SrCa3Sc2Ag8Ge6 (Fmm2)

This crystal was derived from Ca2ScPd4Ge3 (P-4m2) by replacing Pd by Ag, then replacing 25% of the Ca by Sr in an ordered pattern.

The geometry is from r2SCAN (our DFT code, 500 eV cutoff) under symmetry constraints. Single-point runs followed with the hybrid HSE06 (our DFT code). Values from PBEsol (our DFT code) follow a separate relaxation.

Computing times, on virtual CPUs of a shared AMD EPYC server
Method | k-points | One run
r2SCAN (our DFT code) | 6×6×6 | 4.8 min on 2 CPUs
r2SCAN (VASP) | 6×6×6 | not given
PBEsol (our DFT code) | 6×6×6 | 2.7 min on 2 CPUs
HSE06 (our DFT code) | 6×6×6 | 3.1 min on 16 CPUs
HISS (our DFT code) | 6×6×6 | 3.1 min on 16 CPUs
One run is the wall time to compute the 20-atom cell from scratch, at fixed geometry with those k-points, plus any analysis of its bands, orbitals and charges, which differs between methods.

HSE06 tends to make a metal's bands too wide and its moments too large, so a GGA is often nearer to measurement. The density of states is a broadened average over interpolated bands, and can be 20% or more from the value at the Fermi level itself.

The crystal is orthorhombic (Fmm2). Its primitive cell in extended XYZ format, in Å:
20
Lattice="-4.198 4.2299 0 -4.198 -4.2299 0 4.198 0 12.0687" pbc="T T T"
Sr -4.198 -2.115 3.238
Ca -4.198 2.115 3.368
Ca 2.099 0 8.729
Ca -2.099 0 8.729
Sc 0 4.205 12.044
Sc 0 0.025 12.044
Ge 2.089 -2.115 12.062
Ge -2.089 -2.115 12.062
Ge 0 2.115 7.673
Ge 0 -2.115 7.687
Ge -6.297 0 4.428
Ge -2.099 0 4.428
Ag -2.093 -2.115 6.052
Ag -2.105 2.115 6.052
Ag 0 -0.003 6.055
Ag -4.198 0.003 6.055
Ag 0 2.115 10.202
Ag 0 -2.115 10.223
Ag -6.297 0 1.847
Ag -2.099 0 1.847

Formation energy (eV/atom): r2SCAN gives −0.344, PBEsol gives −0.366
Volume per atom (Å³): r2SCAN gives 21.43, PBEsol gives 20.82
Density of states within 0.4 eV of E_F (states/eV per atom): r2SCAN gives 0.41, HSE06 gives 0.35, PBEsol gives 0.44

It has no band gap in r2SCAN. It has none in HSE06 or HISS either.

At 0 K, the machine-learned potential PET-MAD-S 1.6 finds no imaginary vibration in a supercell of 80 atoms.